HfFePb2O6 (Fm-3m)

HfFePb2O6 was modelled from TiFePb2O6 (R3) by replacing Ti by Hf.

Structure relaxed by r2SCAN in the program VASP. Relaxed separately: PBEsol (VASP) and the machine-learned potential SevenNet-0.

Computing times, on virtual CPUs of a shared Intel Xeon server
Method | k-points | One run
r2SCAN (VASP) | 8×8×8 | not given
r2SCAN (GPAW) | 8×8×8 | 11 min on 8 CPUs
PBEsol (VASP) | 8×8×8 | not given
LAK (VASP) | 8×8×8 | not given
TM (VASP) | 8×8×8 | not given
SevenNet-0 | n/a | under 1 s on 1 CPU
One run is the wall time to compute the 10-atom cell from scratch, at fixed geometry with those k-points, plus any analysis of its bands, orbitals and charges, which differs between methods.

A machine-learned potential finds that this structure, once disturbed, distorts and gains at least 56 meV per atom. r2SCAN tends to overstate a metal's moments. r2SCAN often misses the gap of magnetic compounds like this one. The density of states is a broadened average over interpolated bands, and can be 20% or more from the value at the Fermi level itself. Bulk HfFePb2O6 was computed with parallel spins. At its relaxed geometry under PBEsol, one antiparallel start ends about 80 meV per magnetic atom higher, and no other order was tried. That test may not hold for r2SCAN, which finds much larger moments.

Property | Method and value
Formation energy (eV/atom) | r2SCAN gives −2.047
Spin moment per atom (μB) | r2SCAN gives 0.40, PBEsol gives 0.20
Volume per atom (Å³) | r2SCAN gives 12.68, SevenNet-0 gives 13.28
Density of states at E_F (states/eV per atom) | r2SCAN gives 0.15, PBEsol gives 0.37

It has no band gap in r2SCAN, and the states at the Fermi level are mainly O p and Fe d. The hybrid HSE06 in the program VASP has no result, as it failed a test of convergence. PBEsol+DMFT in the program w2dynamics has no result, as its self-consistent loop didn't settle.

At 0 K, SevenNet-0 finds it unstable, with imaginary vibration at the zone centre (down to 139i cm⁻¹).

data_HfFePb2O6
_symmetry_space_group_name_H-M 'Fm-3m'
_symmetry_Int_Tables_number 225
_cell_length_a 7.976
_cell_length_b 7.976
_cell_length_c 7.976
_cell_angle_alpha 90
_cell_angle_beta 90
_cell_angle_gamma 90
loop_
_atom_site_label
_atom_site_fract_x
_atom_site_fract_y
_atom_site_fract_z
O1 0 0 0.2424
Hf1 0 0 0.5
Fe1 0 0 0
Pb1 0.25 0.25 0.25